Relaxed structures: HfNb2Mo8

Films of HfNb2Mo8 with (001) faces were cut to different thicknesses. Each has the bulk's composition, and bare surfaces. Indices refer to the conventional cell of the ordered crystal (C2/m). The in-plane lattice was held at the bulk's, and all atoms relaxed.

The (001) surface of HfNb2Mo8 (C2/m), 6.9 Å film, relaxed in r2SCAN:
11
Lattice="3.1971 0 0 -1.5986 8.1797 0 0 0 19.2134" pbc="T T F"
Mo 1.599 5.755 6.664
Nb 1.599 2.491 7.284
Mo 0 7.436 7.549
Mo 0 4.355 8.328
Mo 0 1.228 8.943
Hf 1.599 6.29 9.607
Mo 1.599 3.173 10.27
Mo 1.599 0.046 10.885
Mo 0 5.145 11.664
Nb 0 1.91 11.929
Mo 1.599 6.826 12.549

The (001) surface of HfNb2Mo8 (C2/m), 6.9 Å film, relaxed in PBEsol:
11
Lattice="3.1723 0 0 -1.5862 8.1174 0 0 0 19.2134" pbc="T T F"
Mo 1.586 5.705 6.693
Nb 1.586 2.468 7.291
Mo 0 7.398 7.574
Mo 0 4.323 8.339
Mo 0 1.215 8.948
Hf 1.586 6.243 9.607
Mo 1.586 3.152 10.266
Mo 1.586 0.044 10.874
Mo 0 5.087 11.64
Nb 0 1.9 11.922
Mo 1.586 6.78 12.521

The (001) surface of HfNb2Mo8 (C2/m), 13.7 Å film, relaxed in r2SCAN:
22
Lattice="3.1971 0 0 -1.5986 8.1797 0 0 0 26.0709" pbc="T T F"
Mo 1.599 5.815 6.645
Nb 1.599 2.516 7.231
Mo 0 7.47 7.577
Mo 0 4.369 8.3
Mo 0 1.241 8.927
Hf 1.599 6.287 9.615
Mo 1.599 3.177 10.199
Mo 1.599 0.053 10.852
Mo 0 4.986 11.549
Nb 0 1.881 12.045
Mo 1.599 6.896 12.716
Mo 1.599 3.796 13.355
Nb 1.599 0.631 14.026
Mo 0 5.705 14.522
Mo 0 2.459 15.218
Mo 1.599 7.515 15.872
Hf 1.599 4.405 16.456
Mo 1.599 1.271 17.144
Mo 0 6.323 17.77
Mo 0 3.222 18.494
Nb 1.599 8.176 18.84
Mo 1.599 4.877 19.425

The (001) surface of HfNb2Mo8 (C2/m), 13.7 Å film, relaxed in PBEsol:
22
Lattice="3.1723 0 0 -1.5862 8.1174 0 0 0 26.0709" pbc="T T F"
Mo 1.586 5.758 6.7
Nb 1.586 2.491 7.265
Mo 0 7.428 7.628
Mo 0 4.339 8.338
Mo 0 1.231 8.959
Hf 1.586 6.24 9.638
Mo 1.586 3.15 10.221
Mo 1.586 0.054 10.867
Mo 0 4.954 11.558
Nb 0 1.87 12.06
Mo 1.586 6.847 12.72
Mo 1.586 3.764 13.351
Nb 1.586 0.623 14.011
Mo 0 5.656 14.513
Mo 0 2.439 15.204
Mo 1.586 7.461 15.85
Hf 1.586 4.37 16.433
Mo 1.586 1.262 17.112
Mo 0 6.272 17.733
Mo 0 3.182 18.443
Nb 0 0.002 18.806
Mo 1.586 4.852 19.371

The (001) surface of HfNb2Mo8 (C2/m), 20.6 Å film, relaxed in r2SCAN:
33
Lattice="3.1971 0 0 -1.5986 8.1797 0 0 0 32.9284" pbc="T T F"
Mo 1.599 5.815 6.623
Nb 1.599 2.511 7.205
Mo 0 7.467 7.555
Mo 0 4.368 8.275
Mo 0 1.241 8.9
Hf 1.599 6.285 9.593
Mo 1.599 3.18 10.174
Mo 1.599 0.054 10.828
Mo 0 4.995 11.531
Nb 0 1.89 12.009
Mo 1.599 6.905 12.695
Mo 1.599 3.803 13.337
Nb 1.599 0.628 13.984
Mo 0 5.712 14.526
Mo 0 2.473 15.185
Mo 1.599 7.516 15.862
Hf 1.599 4.401 16.464
Mo 1.599 1.286 17.067
Mo 0 6.33 17.743
Mo 0 3.091 18.403
Nb 1.599 8.175 18.945
Mo 1.599 4.999 19.591
Mo 1.599 1.898 20.234
Nb 0 6.913 20.919
Mo 0 3.807 21.397
Mo 0 0.569 22.1
Mo 1.599 5.623 22.754
Hf 1.599 2.517 23.335
Mo 0 7.562 24.029
Mo 0 4.435 24.654
Mo 0 1.336 25.374
Nb 1.599 6.292 25.724
Mo 1.599 2.988 26.305

The (001) surface of HfNb2Mo8 (C2/m), 20.6 Å film, relaxed in PBEsol:
33
Lattice="3.1723 0 0 -1.5862 8.1174 0 0 0 32.9284" pbc="T T F"
Mo 1.586 5.754 6.703
Nb 1.586 2.483 7.264
Mo 0 7.421 7.631
Mo 0 4.334 8.339
Mo 0 1.227 8.956
Hf 1.586 6.236 9.643
Mo 1.586 3.149 10.221
Mo 1.586 0.051 10.869
Mo 0 4.959 11.565
Nb 0 1.874 12.052
Mo 1.586 6.851 12.724
Mo 1.586 3.768 13.358
Nb 1.586 0.621 13.999
Mo 0 5.661 14.543
Mo 0 2.455 15.197
Mo 1.586 7.462 15.862
Hf 1.586 4.368 16.464
Mo 1.586 1.273 17.067
Mo 0 6.28 17.731
Mo 0 3.074 18.386
Nb 1.586 8.115 18.929
Mo 1.586 4.968 19.571
Mo 1.586 1.884 20.204
Nb 0 6.862 20.877
Mo 0 3.777 21.363
Mo 0 0.567 22.06
Mo 1.586 5.587 22.707
Hf 1.586 2.5 23.285
Mo 0 7.508 23.972
Mo 0 4.402 24.59
Mo 0 1.315 25.297
Nb 1.586 6.252 25.665
Mo 1.586 2.982 26.226
